Relaxed structures: Rh3Sn4

The outermost plane of Rh on both faces of a (100) film of Rh3Sn4 was replaced by Co, Ni or Cu. The film has 14 atoms in its cell. They relaxed, at the in-plane lattice that an earlier step gave it.

A (100) film of Rh3Sn4, about 12 Å thick, relaxed in PBEsol:
14
Lattice="4.0798 0 0 0 5.3654 0 0 0 24.3658" pbc="T T F"
Rh 2.04 2.437 6.625
Sn 2.04 5.056 6.826
Sn 0 2.613 8.19
Rh 2.04 1.107 9.036
Sn 0 4.985 9.869
Sn 2.04 2.496 11.283
Rh 2.04 5.156 11.586
Rh 0 3.516 12.78
Sn 0 0.81 13.083
Sn 2.04 3.687 14.497
Rh 0 2.199 15.33
Sn 2.04 0.694 16.176
Sn 0 3.616 17.54
Rh 0 0.869 17.741

A (100) film of Rh3Sn4, about 12 Å thick, relaxed in r2SCAN:
14
Lattice="4.0798 0 0 0 5.3654 0 0 0 24.3658" pbc="T T F"
Rh 2.04 2.538 6.527
Sn 2.04 5.175 6.709
Sn 0 2.697 8.099
Rh 2.04 1.189 8.964
Sn 0 5.061 9.789
Sn 2.04 2.519 11.286
Rh 2.04 5.171 11.512
Rh 0 3.5 12.854
Sn 0 0.788 13.079
Sn 2.04 3.611 14.577
Rh 0 2.118 15.402
Sn 2.04 0.61 16.267
Sn 0 3.497 17.657
Rh 0 0.769 17.839

A (100) film of Rh3Sn4, about 12 Å thick, with Co for the outermost Rh, spin-polarized, relaxed in PBEsol:
14
Lattice="4.0798 0 0 0 5.3654 0 0 0 24.115" pbc="T T F"
Co 2.04 2.346 6.713
Sn 2.04 4.889 6.767
Sn 0 2.67 8.098
Rh 2.04 1.124 8.87
Sn 0 5.029 9.797
Sn 2.04 2.482 11.133
Rh 2.04 5.164 11.507
Rh 0 3.508 12.608
Sn 0 0.824 12.982
Sn 2.04 3.643 14.318
Rh 0 2.182 15.245
Sn 2.04 0.636 16.017
Sn 0 3.783 17.348
Co 0 0.961 17.402

A (100) film of Rh3Sn4, about 12 Å thick, with Co for the outermost Rh, spin-polarized, relaxed in r2SCAN (doubtful):
14
Lattice="4.0798 0 0 0 5.3654 0 0 0 24.115" pbc="T T F"
Co 2.04 2.302 6.551
Sn 2.04 4.916 6.607
Sn 0 2.771 8.08
Rh 2.04 1.155 8.763
Sn 0 5.104 9.741
Sn 2.04 2.508 11.11
Rh 2.04 5.18 11.436
Rh 0 3.492 12.679
Sn 0 0.799 13.005
Sn 2.04 3.568 14.374
Rh 0 2.151 15.352
Sn 2.04 0.535 16.035
Sn 0 3.756 17.508
Co 0 1.005 17.564

A (100) film of Rh3Sn4, about 12 Å thick, with Ni for the outermost Rh, relaxed in PBEsol:
14
Lattice="4.0798 0 0 0 5.3654 0 0 0 24.115" pbc="T T F"
Ni 2.04 2.357 6.718
Sn 2.04 4.86 6.811
Sn 0 2.599 8.122
Rh 2.04 1.065 8.895
Sn 0 4.969 9.813
Sn 2.04 2.475 11.134
Rh 2.04 5.16 11.521
Rh 0 3.512 12.595
Sn 0 0.832 12.981
Sn 2.04 3.703 14.302
Rh 0 2.241 15.22
Sn 2.04 0.707 15.993
Sn 0 3.811 17.304
Ni 0 0.95 17.397

A (100) film of Rh3Sn4, about 12 Å thick, with Ni for the outermost Rh, relaxed in r2SCAN:
14
Lattice="4.0798 0 0 0 5.3654 0 0 0 24.115" pbc="T T F"
Ni 2.04 2.492 6.588
Sn 2.04 5.031 6.668
Sn 0 2.741 7.999
Rh 2.04 1.209 8.8
Sn 0 5.101 9.683
Sn 2.04 2.519 11.149
Rh 2.04 5.173 11.383
Rh 0 3.499 12.732
Sn 0 0.787 12.966
Sn 2.04 3.57 14.432
Rh 0 2.097 15.315
Sn 2.04 0.565 16.116
Sn 0 3.641 17.447
Ni 0 0.815 17.527

A (100) film of Rh3Sn4, about 12 Å thick, with Cu for the outermost Rh, relaxed in PBEsol:
14
Lattice="4.0798 0 0 0 5.3654 0 0 0 24.115" pbc="T T F"
Cu 2.04 2.283 6.616
Sn 2.04 4.862 6.716
Sn 0 2.64 8.172
Rh 2.04 1.044 8.852
Sn 0 4.994 9.812
Sn 2.04 2.478 11.109
Rh 2.04 5.166 11.516
Rh 0 3.506 12.599
Sn 0 0.828 13.006
Sn 2.04 3.678 14.303
Rh 0 2.262 15.264
Sn 2.04 0.667 15.943
Sn 0 3.81 17.399
Cu 0 1.023 17.499

A (100) film of Rh3Sn4, about 12 Å thick, with Cu for the outermost Rh, relaxed in r2SCAN:
14
Lattice="4.0798 0 0 0 5.3654 0 0 0 24.115" pbc="T T F"
Cu 2.04 2.406 6.519
Sn 2.04 5 6.587
Sn 0 2.759 8.069
Rh 2.04 1.159 8.773
Sn 0 5.101 9.712
Sn 2.04 2.514 11.121
Rh 2.04 5.176 11.419
Rh 0 3.496 12.696
Sn 0 0.793 12.995
Sn 2.04 3.571 14.403
Rh 0 2.148 15.342
Sn 2.04 0.547 16.046
Sn 0 3.672 17.528
Cu 0 0.9 17.596
